Computed properties of WPt5 (Amm2)

WPt5 was derived from WIr5 (Amm2) by replacing Ir by Pt.

r2SCAN: meta-GGA DFT (VASP), gave the structure
PBEsol: plane-wave DFT (VASP), relaxed for itself
PET-OMat-S: machine-learned potential, relaxed for itself
LDA: all-electron DFT (FLEUR), at the r2SCAN geometry

Computing times, on virtual CPUs of a shared Intel Xeon server
Method | k-points | One run
r2SCAN (VASP) | 13×8×13 | not given
r2SCAN (GPAW) | 13×8×13 | 21 min on 8 CPUs
PBEsol (VASP) | 13×8×13 | not given
LDA (FLEUR) | 13×8×13 | not given
PET-OMat-S | n/a | under 1 s on 1 CPU
One run is the wall time to compute the 6-atom cell from scratch, at fixed geometry with those k-points, plus any analysis of its bands, orbitals and charges, which differs between methods.

The density of states is a broadened average over interpolated bands, and can be 20% or more from the value at the Fermi level itself.

The crystal is orthorhombic (Amm2). Its primitive cell in extended XYZ format, in Å:
6
Lattice="-2.7935 0 0 0 0 4.5559 1.3967 7.2521 0" pbc="T T T"
W -1.397 7.222 0
Pt -1.397 2.332 0
Pt 0 4.895 0
Pt -1.397 5.707 2.278
Pt -1.397 0.847 2.278
Pt 0 3.284 2.278

Method | Formation energy (eV/atom) | Volume per atom (Å³) | Bulk modulus (GPa) | Density of states at E_F (states/eV per atom)
r2SCAN | −0.137 | 15.38 | n/a | 0.87
PBEsol | −0.151 | 15.09 | n/a | 0.94
PET-OMat-S | −0.160 | 15.62 | 252 | n/a
LDA | n/a | n/a | n/a | 0.96

It has no band gap in r2SCAN, and the states at the Fermi level are mainly Pt d.

At 0 K, PET-OMat-S finds no imaginary vibration in a supercell of 48 atoms.